Relaxed structures: FeNiAs

One point defect at a time was put into FeNiAs: Fe vacancy; As vacancy (next to 6 Fe and 3 Ni); H interstitial. The perfect cell has 27 atoms. Its lattice was held, and the atoms relaxed.

FeNiAs (P31m), spin-polarized, not the ground state, relaxed in r2SCAN:
{"group": "P31m", "cell": {"a": 5.974, "c": 3.745}, "sites": [["As", "1a", 0, 0, 0.0002], ["As", "2b", "1/3", "2/3", 0.4998], ["Fe", "3c", 0, 0.5866, 0.9998], ["Ni", "3c", 0, 0.2477, 0.5002]]}

FeNiAs (started in P31m), spin-polarized, not the ground state, relaxed in PBEsol:
{"group": "P-62m", "cell": {"a": 5.949, "c": 3.489}, "sites": [["As", "1a", 0, 0, 0], ["As", "2d", "1/3", "2/3", 0.5], ["Fe", "3f", 0, 0.5958, 0], ["Ni", "3g", 0, 0.2552, 0.5]]}

A neutral Fe vacancy in FeNiAs (P31m), 27-atom cell, spin-polarized, not the ground state, relaxed in r2SCAN:
26
Lattice="-2.987 5.1737 3.7452 -2.987 -5.1737 3.7452 5.974 0 3.7452" pbc="T T T"
Ni -0.732 1.268 1.777
Ni -0.751 -1.278 1.91
Ni 1.483 0.011 1.91
Fe 1.307 -2.264 3.692
As -0.004 0.006 3.732
Fe -1.613 -3.164 3.753
Fe 3.546 -0.185 3.753
Fe -2.492 -0.049 3.766
Fe 1.288 2.134 3.766
As -2.91 5.04 3.752
As -2.985 1.753 5.457
As -0.026 3.462 5.457
Ni -0.727 -1.287 5.598
Ni 1.478 -0.014 5.598
Ni -0.733 1.27 5.589
Ni 2.258 -3.912 5.716
As 0.02 -3.445 5.724
As -2.981 -1.732 5.682
As 2.973 -1.74 5.724
As 2.99 1.715 5.682
As -0.023 0.04 7.493
Fe -2.523 0.326 7.457
Fe 0.979 2.348 7.457
Fe 1.218 -2.11 7.572
Ni -0.746 -1.282 9.341
Ni 1.483 0.005 9.341

A neutral Fe vacancy in FeNiAs (P31m), 27-atom cell, spin-polarized, not the ground state, relaxed in PBEsol:
26
Lattice="-2.9746 5.1522 3.4888 -2.9746 -5.1522 3.4888 5.9493 0 3.4888" pbc="T T T"
Ni -0.769 -1.305 1.749
Ni 1.514 0.014 1.749
Ni -0.755 1.307 1.723
Fe -1.758 -3.068 3.491
Fe 1.206 -2.089 3.465
Fe -2.426 -0.012 3.495
As -0.008 0.014 3.485
Fe 3.536 -0.012 3.491
Fe 1.224 2.095 3.495
As -2.942 5.096 3.49
As 0.013 -3.43 5.229
As 2.964 -1.727 5.229
Ni -0.759 -1.314 5.226
Ni -4.436 0.012 5.236
Ni 1.518 0 5.226
Ni -0.758 1.313 5.226
As -2.97 1.729 5.199
As -0.012 3.437 5.199
Ni 2.208 3.847 5.236
Ni 2.221 -3.846 5.262
As -2.989 -1.715 5.271
As 2.98 1.731 5.271
Fe 1.205 -2.088 7.003
Fe -2.393 0.015 6.968
As 0.001 -0.001 6.982
Fe 1.183 2.08 6.968

A neutral As vacancy (next to 6 Fe and 3 Ni) in FeNiAs (P31m), 27-atom cell, spin-polarized, not the ground state, relaxed in r2SCAN:
{"group": "R3", "cell": {"a": 10.347, "c": 11.236}, "sites": [["As", "3a", 0, 0, 0.4991], ["As", "3a", 0, 0, 0.833], ["As", "9b", 0.0045, 0.6681, 0.8321], ["As", "9b", 0.0104, 0.3388, 0.3337], ["Fe", "9b", 0.0517, 0.8903, 0.3086], ["Fe", "9b", 0.0536, 0.8947, 0.0244], ["Fe", "9b", 0.054, 0.8663, 0.6672], ["Ni", "9b", 0.1655, 0.4207, 0.832], ["Ni", "9b", 0.1662, 0.4158, 0.1579], ["Ni", "9b", 0.1683, 0.4163, 0.5112]]}

A neutral As vacancy (next to 6 Fe and 3 Ni) in FeNiAs (P31m), 27-atom cell, spin-polarized, not the ground state, relaxed in PBEsol:
{"group": "R3", "cell": {"a": 10.304, "c": 10.466}, "sites": [["As", "3a", 0, 0, 0.1571], ["As", "3a", 0, 0, 0.847], ["As", "9b", 0.0008, 0.3249, 0.3328], ["As", "9b", 0.0064, 0.6703, 0.1692], ["Fe", "9b", 0.0529, 0.878, 0.3412], ["Fe", "9b", 0.0575, 0.8923, 0.6575], ["Fe", "9b", 0.0682, 0.8607, 0.9994], ["Ni", "9b", 0.1692, 0.4139, 0.5013], ["Ni", "9b", 0.1703, 0.4159, 0.827], ["Ni", "9b", 0.1761, 0.432, 0.1701]]}

A neutral H interstitial in FeNiAs (P31m), 27-atom cell, spin-polarized, not the ground state, relaxed in r2SCAN:
28
Lattice="-2.987 5.1737 3.7452 -2.987 -5.1737 3.7452 5.974 0 3.7452" pbc="T T T"
Ni -0.713 -1.305 1.557
Ni 1.453 -0.007 1.975
Ni -0.776 1.267 1.959
Fe -1.668 -2.742 3.642
Fe 1.018 -2.175 3.718
Fe -2.563 -0.091 3.689
Fe 3.585 0.322 3.723
As -2.851 -4.861 3.756
As -0.099 -0.005 3.763
Fe 1.06 2.214 3.799
Fe -1.354 3.232 3.814
As 2.981 -1.713 5.465
As -0.012 -3.463 5.583
As -2.983 -1.735 5.558
Ni -0.746 -1.303 5.648
Ni 1.451 -0.03 5.552
As -2.95 1.674 5.603
As 2.963 1.707 5.603
Ni -0.712 1.257 5.742
As -0.005 3.456 5.815
Ni 2.254 3.89 5.913
Fe 1.325 -2.27 7.439
As -0.013 -0.189 7.534
Fe -2.512 -0.136 7.526
Fe 1.343 1.87 7.476
H 2.197 3.329 7.494
Ni -0.726 1.277 9.222
Ni 1.477 -0.023 9.366

A neutral H interstitial in FeNiAs (P31m), 27-atom cell, spin-polarized, not the ground state, relaxed in PBEsol:
28
Lattice="-2.9746 5.1522 3.4888 -2.9746 -5.1522 3.4888 5.9493 0 3.4888" pbc="T T T"
Ni -0.749 -1.313 1.707
Ni 1.519 0.012 1.746
Ni -0.754 1.338 1.772
As -2.946 -5.026 3.486
Fe -1.765 -3.017 3.485
Fe 1.198 -2.067 3.475
Fe -2.405 0.026 3.485
As -0.004 0.002 3.487
Fe 3.556 0.04 3.473
Fe 1.2 2.091 3.494
Fe -1.783 3.082 3.5
Ni 2.213 -3.823 5.193
As 0.001 -3.425 5.226
As -2.972 -1.698 5.238
As 2.976 -1.706 5.233
Ni -0.757 -1.312 5.228
Ni -4.438 0.005 5.228
Ni 1.511 -0.005 5.236
Ni -0.75 1.31 5.245
As 2.981 1.687 5.178
As -0.007 3.435 5.228
As -2.961 1.689 5.299
Ni 2.223 3.825 5.274
Fe 1.213 -2.083 6.981
Fe -2.396 -0.032 6.993
As -0.006 -0.035 6.981
Fe 1.174 2.088 6.973
H 2.366 3.193 6.987
